Relaxed structures: Bi2RuFeO6

In Bi2RuFeO6, every Bi atom was replaced by Al or Sc. Each began in the structure of Bi2RuFeO6, and the atoms and the lattice relaxed within its symmetry.

Al2RuFeO6 (C2/m), spin-polarized, unstable to distortion according to a learned potential, relaxed in r2SCAN (VASP):
{"group": "C2/m", "cell": {"a": 6.18, "b": 5.049, "c": 7.795, "beta": 93.36}, "sites": [["Al", "4i", 0.193, 0, 0.6739], ["Fe", "2d", 0, 0.5, 0.5], ["O", "4e", 0.25, 0.25, 0], ["O", "4f", 0.25, 0.25, 0.5], ["O", "4i", 0.0318, 0.5, 0.2528], ["Ru", "2b", 0, 0.5, 0]]}

Al2RuFeO6 (C2/m), spin-polarized, unstable to distortion according to a learned potential, relaxed in PBEsol (VASP) (doubtful):
{"group": "C2/m", "cell": {"a": 5.788, "b": 5.034, "c": 7.735, "beta": 91.38}, "sites": [["Al", "4i", 0.1626, 0, 0.6809], ["Fe", "2d", 0, 0.5, 0.5], ["O", "4e", 0.25, 0.25, 0], ["O", "4f", 0.25, 0.25, 0.5], ["O", "4i", 0.0372, 0.5, 0.2557], ["Ru", "2b", 0, 0.5, 0]]}

Sc2RuFeO6 (C2/m), spin-polarized, unstable to distortion according to a learned potential, relaxed in PBEsol (VASP) (doubtful):
{"group": "C2/m", "cell": {"a": 5.971, "b": 5.028, "c": 7.536, "beta": 90.47}, "sites": [["Fe", "2d", 0, 0.5, 0.5], ["O", "4e", 0.25, 0.25, 0], ["O", "4f", 0.25, 0.25, 0.5], ["O", "4i", 0.0055, 0.5, 0.257], ["Ru", "2b", 0, 0.5, 0], ["Sc", "4i", 0.1608, 0, 0.7233]]}
